Relaxed structures: Pt2Ni3Ge2Si3

Hydrostatic pressure was applied to Pt2Ni3Ge2Si3. The atoms and the lattice relaxed at each pressure.

Pt2Ni3Ge2Si3 (P3m1), at 3 GPa, relaxed in r2SCAN (VASP):
{"group": "P3m1", "cell": {"a": 3.651, "c": 12.855}, "sites": [["Ge", "1a", 0, 0, 0.8592], ["Ge", "1c", "2/3", "1/3", 0.1542], ["Ni", "1b", "1/3", "2/3", 0.2378], ["Ni", "1c", "2/3", "1/3", 0.5425], ["Ni", "1c", "2/3", "1/3", 0.9637], ["Pt", "1a", 0, 0, 0.6559], ["Pt", "1c", "2/3", "1/3", 0.3532], ["Si", "1a", 0, 0, 0.0487], ["Si", "1a", 0, 0, 0.4535], ["Si", "1b", "1/3", "2/3", 0.7313]]}

Pt2Ni3Ge2Si3 (P3m1), at 3 GPa, relaxed in PBEsol (VASP):
{"group": "P3m1", "cell": {"a": 3.622, "c": 12.918}, "sites": [["Ge", "1a", 0, 0, 0.8588], ["Ge", "1c", "2/3", "1/3", 0.1553], ["Ni", "1b", "1/3", "2/3", 0.2384], ["Ni", "1c", "2/3", "1/3", 0.542], ["Ni", "1c", "2/3", "1/3", 0.9631], ["Pt", "1a", 0, 0, 0.6549], ["Pt", "1c", "2/3", "1/3", 0.3534], ["Si", "1a", 0, 0, 0.0488], ["Si", "1a", 0, 0, 0.4534], ["Si", "1b", "1/3", "2/3", 0.7318]]}

Pt2Ni3Ge2Si3 (P3m1), at 6 GPa, relaxed in r2SCAN (VASP):
{"group": "P3m1", "cell": {"a": 3.619, "c": 12.823}, "sites": [["Ge", "1a", 0, 0, 0.8592], ["Ge", "1c", "2/3", "1/3", 0.1535], ["Ni", "1b", "1/3", "2/3", 0.2367], ["Ni", "1c", "2/3", "1/3", 0.5423], ["Ni", "1c", "2/3", "1/3", 0.9629], ["Pt", "1a", 0, 0, 0.6563], ["Pt", "1c", "2/3", "1/3", 0.3527], ["Si", "1a", 0, 0, 0.0485], ["Si", "1a", 0, 0, 0.4537], ["Si", "1b", "1/3", "2/3", 0.7344]]}

Pt2Ni3Ge2Si3 (P3m1), at 6 GPa, relaxed in PBEsol (VASP):
{"group": "P3m1", "cell": {"a": 3.591, "c": 12.889}, "sites": [["Ge", "1a", 0, 0, 0.8588], ["Ge", "1c", "2/3", "1/3", 0.1545], ["Ni", "1b", "1/3", "2/3", 0.2376], ["Ni", "1c", "2/3", "1/3", 0.5418], ["Ni", "1c", "2/3", "1/3", 0.9624], ["Pt", "1a", 0, 0, 0.6553], ["Pt", "1c", "2/3", "1/3", 0.3529], ["Si", "1a", 0, 0, 0.0485], ["Si", "1a", 0, 0, 0.4536], ["Si", "1b", "1/3", "2/3", 0.7346]]}

Pt2Ni3Ge2Si3 (P3m1), at 12 GPa, relaxed in r2SCAN (VASP):
{"group": "P3m1", "cell": {"a": 3.563, "c": 12.768}, "sites": [["Ge", "1a", 0, 0, 0.8592], ["Ge", "1c", "2/3", "1/3", 0.1523], ["Ni", "1b", "1/3", "2/3", 0.2353], ["Ni", "1c", "2/3", "1/3", 0.5419], ["Ni", "1c", "2/3", "1/3", 0.9617], ["Pt", "1a", 0, 0, 0.6568], ["Pt", "1c", "2/3", "1/3", 0.352], ["Si", "1a", 0, 0, 0.0481], ["Si", "1a", 0, 0, 0.454], ["Si", "1b", "1/3", "2/3", 0.7388]]}

Pt2Ni3Ge2Si3 (P3m1), at 12 GPa, relaxed in PBEsol (VASP):
{"group": "P3m1", "cell": {"a": 3.536, "c": 12.836}, "sites": [["Ge", "1a", 0, 0, 0.859], ["Ge", "1c", "2/3", "1/3", 0.1532], ["Ni", "1b", "1/3", "2/3", 0.2363], ["Ni", "1c", "2/3", "1/3", 0.5414], ["Ni", "1c", "2/3", "1/3", 0.9613], ["Pt", "1a", 0, 0, 0.6559], ["Pt", "1c", "2/3", "1/3", 0.3521], ["Si", "1a", 0, 0, 0.0481], ["Si", "1a", 0, 0, 0.4539], ["Si", "1b", "1/3", "2/3", 0.7388]]}
